Magnetic moments of TbCo6Ga6 (Immm)

The starting structure is Materials Project mp-1208567.

VASP relaxed the atoms and the lattice in PBE, with PBE PAW potentials (Co, Ga_d, Tb_3), a 520 eV cutoff, Gaussian smearing of 0.1 eV and 6×6×6 k-points along the computed cell's own vectors. The spins are collinear and spin–orbit coupling is left out, so no moment has an orbital part. An atom's moment is the part within a sphere round it, so the atoms' moments needn't add up to the cell's. In a test, such moments on V to Ni lay typically 0.2 to 0.4 μB from measured ordered moments. In a test, a search of spin orders like the one below ended with antiparallel spins for three in four known antiferromagnets, and with parallel ones for seven in eight ferromagnets.

Computing times, on virtual CPUs of a shared Intel Xeon server
Method | k-points | Work | Runs | Total CPU time
PBE (VASP) | 6×6×6 | 1 cell of 13 atoms, relaxed | 6 | 8 h
A total includes any relaxation, mostly from another method's geometry, and further runs for band edges, spin states, other properties or references, whose cells and meshes can differ.

The 4f electrons of Tb are frozen in the core, as in Tb³⁺, so no computed moment includes theirs. By Hund's rules the free ion has 9 μB, from spin and orbit together, and a crystal's field can lower that. The PBE formation energy is against the pure elements, each relaxed by the same method, and has no fitted corrections. In a test on known compounds, such values lay typically 0.05 eV per atom from measured enthalpies, and over 0.18 in one case of ten. It doesn't show whether the crystal is stable against other compounds.

The crystal is orthorhombic (Immm). Its 13-atom cell in POSCAR format:
TbCo6Ga6
1.0
-2.5261 4.0959 4.3145
2.5261 -4.0959 4.3145
2.5261 4.0959 -4.3145
Co Ga Tb
6 6 1
Direct
0.5 0.5 0.5
0 0 0.5
0 0.5 0
0.5 0 0
0.7596 0.5 0.2596
0.2404 0.5 0.7404
0.1851 0.6851 0.5
0.8149 0.3149 0.5
0.3415 0 0.3415
0.6585 0 0.6585
0.3444 0.3444 0
0.6556 0.6556 0
0 0 0

Spin moments in μB, without the 4f electrons of Tb, in the same order of atoms:
PBE: 0.46 0.46 0.46 0.46 0.72 0.72 −0.02 −0.02 −0.03 −0.03 −0.02 −0.02 −0.06

Net spin moment of the 13-atom cell, without the 4f electrons of Tb: PBE gives 3.00 μB
Formation energy: PBE gives −0.323 eV/atom
Volume: PBE gives 13.74 Å³ per atom

In PBE the state given has parallel spins, and no gap or one of under 0.1 eV. Its spins started with sizes of 2.5 μB on Co. The crystal was first relaxed from a start with parallel spins, and two other patterns of signs were then tried at that geometry. The first state is the one given. The nearest other had antiparallel spins that cancel, and lay within 1 meV per atom of Co of it, above or below. So small a difference leaves the true order open. The relaxation kept the symmetry of the atoms and their starting spins. Any distortions of under 0.02 Å were then averaged out.